Relaxed structures: EuFe2As2

In EuFe2As2, every Fe atom was replaced by Co, Ni or Rh. Each began in the structure of EuFe2As2, and the atoms and the lattice relaxed within its symmetry.

EuFe2As2 (I4/mmm), spin-polarized, relaxed in PBE (VASP):
{"group": "I4/mmm", "cell": {"a": 3.978, "c": 10.727}, "sites": [["As", "4e", 0, 0, 0.3598], ["Eu", "2a", 0, 0, 0], ["Fe", "4d", 0, 0.5, 0.25]]}

EuCo2As2 (I4/mmm), spin-polarized, relaxed in PBE (VASP):
{"group": "I4/mmm", "cell": {"a": 4.022, "c": 10.466}, "sites": [["As", "4e", 0, 0, 0.3633], ["Co", "4d", 0, 0.5, 0.25], ["Eu", "2a", 0, 0, 0]]}

EuNi2As2 (I4/mmm), spin-polarized, relaxed in PBE (VASP):
{"group": "I4/mmm", "cell": {"a": 4.109, "c": 10.138}, "sites": [["As", "4e", 0, 0, 0.367], ["Eu", "2a", 0, 0, 0], ["Ni", "4d", 0, 0.5, 0.25]]}

EuRh2As2 (I4/mmm), spin-polarized, relaxed in PBE (VASP):
{"group": "I4/mmm", "cell": {"a": 4.063, "c": 11.601}, "sites": [["As", "4e", 0, 0, 0.3715], ["Eu", "2a", 0, 0, 0], ["Rh", "4d", 0, 0.5, 0.25]]}

EuRh2As2 (I4/mmm), held on the lattice of EuFe2As2, spin-polarized, relaxed in PBE (VASP):
{"group": "I4/mmm", "cell": {"a": 3.978, "c": 10.728}, "sites": [["As", "4e", 0, 0, 0.382], ["Eu", "2a", 0, 0, 0], ["Rh", "4d", 0, 0.5, 0.25]]}
